Relaxed structures: CoNi2Cu2

In CoNi2Cu2, one Co atom in 7 was replaced by Mn or Pd. All runs used one cell of 35 atoms, in which the atoms and the lattice relaxed.

CoNi2Cu2 (P-3m1), spin-polarized, relaxed in HSE06 (doubtful: the cells may be in different spin or electronic states, so their differences needn't come from the stated change):
{"group": "P-3m1", "cell": {"a": 2.496, "c": 10.586}, "sites": [["Co", "1a", 0, 0, 0], ["Cu", "2d", "1/3", "2/3", 0.601], ["Ni", "2d", "1/3", "2/3", 0.1978]]}

Mn substituting for Co in CoNi2Cu2 (P-3m1), 1 in 7, spin-polarized, relaxed in r2SCAN:
{"group": "P-3", "cell": {"a": 6.579, "c": 10.266}, "sites": [["Co", "6g", 0.1449, 0.7095, 0.9996], ["Cu", "2d", "1/3", "2/3", 0.3966], ["Cu", "6g", 0.0475, 0.2379, 0.3978], ["Cu", "6g", 0.095, 0.4768, 0.6017], ["Mn", "1a", 0, 0, 0], ["Ni", "2d", "1/3", "2/3", 0.8034], ["Ni", "6g", 0.0485, 0.2412, 0.8035], ["Ni", "6g", 0.095, 0.4734, 0.1947]]}

Mn substituting for Co in CoNi2Cu2 (P-3m1), 1 in 7, spin-polarized, relaxed in PBEsol:
{"group": "P-3", "cell": {"a": 6.549, "c": 10.16}, "sites": [["Co", "6g", 0.1443, 0.7113, 0.9997], ["Cu", "2d", "1/3", "2/3", 0.3964], ["Cu", "6g", 0.0476, 0.238, 0.3971], ["Cu", "6g", 0.0952, 0.4767, 0.6025], ["Mn", "1a", 0, 0, 0], ["Ni", "2d", "1/3", "2/3", 0.8049], ["Ni", "6g", 0.0478, 0.2395, 0.8049], ["Ni", "6g", 0.095, 0.4749, 0.1942]]}

Mn substituting for Co in CoNi2Cu2 (P-3m1), 1 in 7, spin-polarized, relaxed in HSE06 (doubtful: the cells may be in different spin or electronic states, so their differences needn't come from the stated change):
{"group": "P-3", "cell": {"a": 6.808, "c": 10.427}, "sites": [["Co", "6g", 0.1456, 0.7093, 0.0026], ["Cu", "2d", "1/3", "2/3", 0.4014], ["Cu", "6g", 0.0498, 0.2385, 0.3983], ["Cu", "6g", 0.0962, 0.4757, 0.6007], ["Mn", "1a", 0, 0, 0], ["Ni", "2d", "1/3", "2/3", 0.8055], ["Ni", "6g", 0.0544, 0.2389, 0.8031], ["Ni", "6g", 0.0959, 0.4817, 0.1995]]}

Pd substituting for Co in CoNi2Cu2 (P-3m1), 1 in 7, spin-polarized, relaxed in r2SCAN:
{"group": "P-3", "cell": {"a": 6.594, "c": 10.268}, "sites": [["Co", "6g", 0.144, 0.7063, 0.0004], ["Cu", "2d", "1/3", "2/3", 0.397], ["Cu", "6g", 0.0477, 0.238, 0.3981], ["Cu", "6g", 0.0951, 0.4767, 0.6016], ["Ni", "2d", "1/3", "2/3", 0.804], ["Ni", "6g", 0.0492, 0.2444, 0.8012], ["Ni", "6g", 0.0956, 0.4743, 0.1954], ["Pd", "1a", 0, 0, 0]]}

Pd substituting for Co in CoNi2Cu2 (P-3m1), 1 in 7, spin-polarized, relaxed in PBEsol:
{"group": "P-3", "cell": {"a": 6.571, "c": 10.18}, "sites": [["Co", "6g", 0.1444, 0.7064, 0.0001], ["Cu", "2d", "1/3", "2/3", 0.3965], ["Cu", "6g", 0.0478, 0.2381, 0.3977], ["Cu", "6g", 0.0952, 0.4772, 0.602], ["Ni", "2d", "1/3", "2/3", 0.8043], ["Ni", "6g", 0.0491, 0.2443, 0.8016], ["Ni", "6g", 0.0957, 0.4743, 0.1948], ["Pd", "1a", 0, 0, 0]]}
